Relaxed structures: ScInSi2O7

Shear strain was applied to ScInSi2O7 between [010] and [001]. The strain is the decrease of the right angle between them, in hundredths of a radian. Indices refer to the conventional cell of the ordered crystal (C2). Only the atoms relaxed in the strained cells.

ScInSi2O7 (C2), +1.5% shear strain between [010] and [001], relaxed in PBE (VASP):
11
Lattice="-4.3421 -0.7758 3.2402 4.3309 -0.7108 3.2402 0.0356 4.7513 0.0001" pbc="T T T"
Si 0.002 1.61 1.432
O 1.372 0.698 1.471
O -1.337 0.644 1.559
O 0.003 2.823 2.543
Sc -1.638 -0.743 3.24
O 4.267 1.671 3.242
In 1.709 4.006 3.239
O -0.008 0.436 3.943
O -1.316 2.613 4.912
Si 0.024 1.655 5.047
O 1.393 2.575 5.016

ScInSi2O7 (C2), +3% shear strain between [010] and [001], relaxed in PBE (VASP):
11
Lattice="-4.3476 -0.8084 3.2402 4.3253 -0.6783 3.2402 0.0713 4.7513 0.0001" pbc="T T T"
Si 0.003 1.61 1.431
O 1.373 0.702 1.474
O -1.334 0.64 1.554
O 0.021 2.821 2.545
Sc -1.643 -0.742 3.239
O 4.279 1.709 3.244
In 1.74 4.004 3.238
O -0.002 0.433 3.946
O -1.294 2.609 4.907
Si 0.047 1.655 5.047
O 1.416 2.58 5.019

ScInSi2O7 (C2), +4.5% shear strain between [010] and [001], relaxed in PBE (VASP):
11
Lattice="-4.3532 -0.8409 3.2402 4.3198 -0.6458 3.2402 0.1069 4.7513 0.0001" pbc="T T T"
Si 0.004 1.61 1.431
O -1.332 0.636 1.55
O 1.374 0.706 1.476
O 0.039 2.818 2.548
Sc -1.649 -0.741 3.239
O 4.291 1.747 3.245
In 1.77 4.001 3.236
O 0.005 0.43 3.949
O -1.271 2.605 4.901
Si 0.07 1.655 5.046
O 1.439 2.584 5.022
